Magnetic moments of Lu6Ni8Zn15 (Fm-3m)

The starting structure is that of Ho6Zn23 (Fm-3m), with the Zn on one of its sites replaced by Ni, and Ho replaced by Lu.

VASP relaxed the atoms and the lattice in PBE, with PBE PAW potentials (Ni_pv, Zn, Lu_3), a 520 eV cutoff, Gaussian smearing of 0.1 eV and 4×4×4 k-points along the computed cell's own vectors. The spins are collinear and spin–orbit coupling is left out, so no moment has an orbital part. An atom's moment is the part within a sphere round it, so the atoms' moments needn't add up to the cell's.

Computing times, on virtual CPUs of a shared server
Method | k-points | Work | Runs | Total CPU time
PBE (VASP) | 4×4×4 | 1 cell of 29 atoms, relaxed | 6 | 7.2 h
A total includes any relaxation, mostly from another method's geometry, and further runs for band edges, spin states, other properties or references, whose cells and meshes can differ.

The PBE formation energy is against the pure elements, each relaxed by the same method, and has no fitted corrections. In a test on known compounds, such values lay typically 0.05 eV per atom from measured enthalpies, and over 0.18 in one case of ten. It doesn't show whether the crystal is stable against other compounds.

The crystal is cubic, Fm-3m (No. 225), with a = 12.268 Å. These and the sites are of the conventional cell, and the computed one has 29 atoms.

Element | Site | Position | Spin moment in PBE (μB)
Ni | 32f | 0.1231, 0.1231, 0.1231 | 0.00
Zn | 4a | 0, 0, 0 | 0.00
Zn | 24d | 0, 1/4, 1/4 | 0.00
Zn | 32f | 0.1697, 0.1697, 0.3303 | 0.00
Lu | 24e | 0, 0, 0.2681 | 0.00

Property | Method and value
Net spin moment of the 29-atom cell | PBE gives 0.00 μB
Formation energy | PBE gives −0.352 eV/atom
Volume | PBE gives 15.92 Å³ per atom

In PBE the state given has no atom with a moment of 0.1 μB or more, and no gap or one of under 0.1 eV. Its spins started with sizes of 1.5 μB on Ni. The crystal was first relaxed from a start with parallel spins, and two other patterns of signs were then tried at that geometry. Both ended with much the same moments as the first. An order that wasn't tried may lie lower. The relaxation kept the symmetry of the atoms and their starting spins. Any distortions of under 0.02 Å were then averaged out.